Relaxed structures: Mo2Se3Te

One point defect at a time was put into Mo2Se3Te: Se vacancy (site 3 of 3); Te vacancy. The perfect cell has 24 atoms. Its lattice was held, and the atoms relaxed.

A neutral Se vacancy (site 3 of 3) in Mo2Se3Te (P3m1), 24-atom cell, spin-polarized, relaxed in PBE+D3(BJ) (VASP):
{"group": "P3m1", "cell": {"a": 6.663, "c": 12.961}, "sites": [["Mo", "1a", 0, 0, 0.739], ["Mo", "1b", "1/3", "2/3", 0.2538], ["Mo", "3d", 0.3253, 0.1627, 0.2538], ["Mo", "3d", 0.5001, 0.0002, 0.7397], ["Se", "1a", 0, 0, 0.3817], ["Se", "1b", "1/3", "2/3", 0.6132], ["Se", "3d", 0.0014, 0.5007, 0.1266], ["Se", "3d", 0.3337, 0.1669, 0.613], ["Se", "3d", 0.5031, 0.0061, 0.3805], ["Te", "1b", "1/3", "2/3", 0.8862], ["Te", "3d", 0.3323, 0.1661, 0.8863]]}

A neutral Te vacancy in Mo2Se3Te (P3m1), 24-atom cell, relaxed in PBE+D3(BJ) (VASP):
{"group": "P3m1", "cell": {"a": 6.663, "c": 12.961}, "sites": [["Mo", "1a", 0, 0, 0.2539], ["Mo", "1c", "2/3", "1/3", 0.7398], ["Mo", "3d", 0.0002, 0.5001, 0.2531], ["Mo", "3d", 0.158, 0.316, 0.7399], ["Se", "1a", 0, 0, 0.6083], ["Se", "1c", "2/3", "1/3", 0.1256], ["Se", "1c", "2/3", "1/3", 0.3813], ["Se", "3d", 0.0076, 0.5038, 0.616], ["Se", "3d", 0.166, 0.332, 0.1255], ["Se", "3d", 0.167, 0.334, 0.3813], ["Te", "3d", 0.5004, 0.0007, 0.8859]]}
